Relaxed structures: Fe5B2Si

In Fe5B2Si, one Si atom in 4 was replaced by Al, Ga or Ge. All runs used one cell of 32 atoms, in which the atoms and the lattice relaxed.

Fe5B2Si (Fmmm), spin-polarized, relaxed in PBEsol:
{"group": "Fmmm", "cell": {"a": 7.693, "b": 7.694, "c": 10.1}, "sites": [["B", "8g", 0.122, 0, 0], ["B", "8h", 0, 0.1221, 0.5], ["Fe", "8e", 0.25, 0.25, 0], ["Fe", "16m", 0, 0.1666, 0.1368], ["Fe", "16n", 0.1666, 0, 0.3633], ["Si", "8f", 0.25, 0.25, 0.25]]}

Al substituting for Si in Fe5B2Si (Fmmm), 1 in 4, spin-polarized, relaxed in PBEsol:
{"group": "C222", "cell": {"a": 7.718, "b": 10.12, "c": 7.718}, "sites": [["Al", "2b", 0, 0.5, 0], ["B", "4k", 0.25, 0.25, 0.6269], ["B", "4k", 0.25, 0.25, 0.8721], ["B", "8l", 0.1274, 0.2511, 0.2504], ["Fe", "4g", 0, 0.2508, 0], ["Fe", "4h", 0, 0.249, 0.5], ["Fe", "8l", 0.0837, 0.113, 0.7501], ["Fe", "8l", 0.0847, 0.3846, 0.7453], ["Fe", "8l", 0.245, 0.1154, 0.0849], ["Fe", "8l", 0.2498, 0.1132, 0.4163], ["Si", "2a", 0, 0, 0], ["Si", "2c", 0, 0.5, 0.5], ["Si", "2d", 0, 0, 0.5]]}

Ga substituting for Si in Fe5B2Si (Fmmm), 1 in 4, spin-polarized, relaxed in PBEsol:
{"group": "C222", "cell": {"a": 7.72, "b": 10.135, "c": 7.719}, "sites": [["B", "4k", 0.25, 0.25, 0.627], ["B", "4k", 0.25, 0.25, 0.8717], ["B", "8l", 0.1276, 0.251, 0.2508], ["Fe", "4g", 0, 0.2509, 0], ["Fe", "4h", 0, 0.2491, 0.5], ["Fe", "8l", 0.0835, 0.113, 0.7501], ["Fe", "8l", 0.0848, 0.3843, 0.7445], ["Fe", "8l", 0.2441, 0.1155, 0.0851], ["Fe", "8l", 0.2497, 0.1132, 0.4168], ["Ga", "2b", 0, 0.5, 0], ["Si", "2a", 0, 0, 0], ["Si", "2c", 0, 0.5, 0.5], ["Si", "2d", 0, 0, 0.5]]}

Ge substituting for Si in Fe5B2Si (Fmmm), 1 in 4, spin-polarized, relaxed in PBEsol:
{"group": "C222", "cell": {"a": 7.711, "b": 10.156, "c": 7.708}, "sites": [["B", "4k", 0.25, 0.25, 0.6276], ["B", "4k", 0.25, 0.25, 0.8717], ["B", "8l", 0.1279, 0.2503, 0.2508], ["Fe", "4g", 0, 0.2495, 0], ["Fe", "4h", 0, 0.2491, 0.5], ["Fe", "8l", 0.0833, 0.1131, 0.7499], ["Fe", "8l", 0.0841, 0.3846, 0.7458], ["Fe", "8l", 0.2458, 0.1151, 0.0846], ["Fe", "8l", 0.25, 0.1133, 0.4173], ["Ge", "2b", 0, 0.5, 0], ["Si", "2a", 0, 0, 0], ["Si", "2c", 0, 0.5, 0.5], ["Si", "2d", 0, 0, 0.5]]}
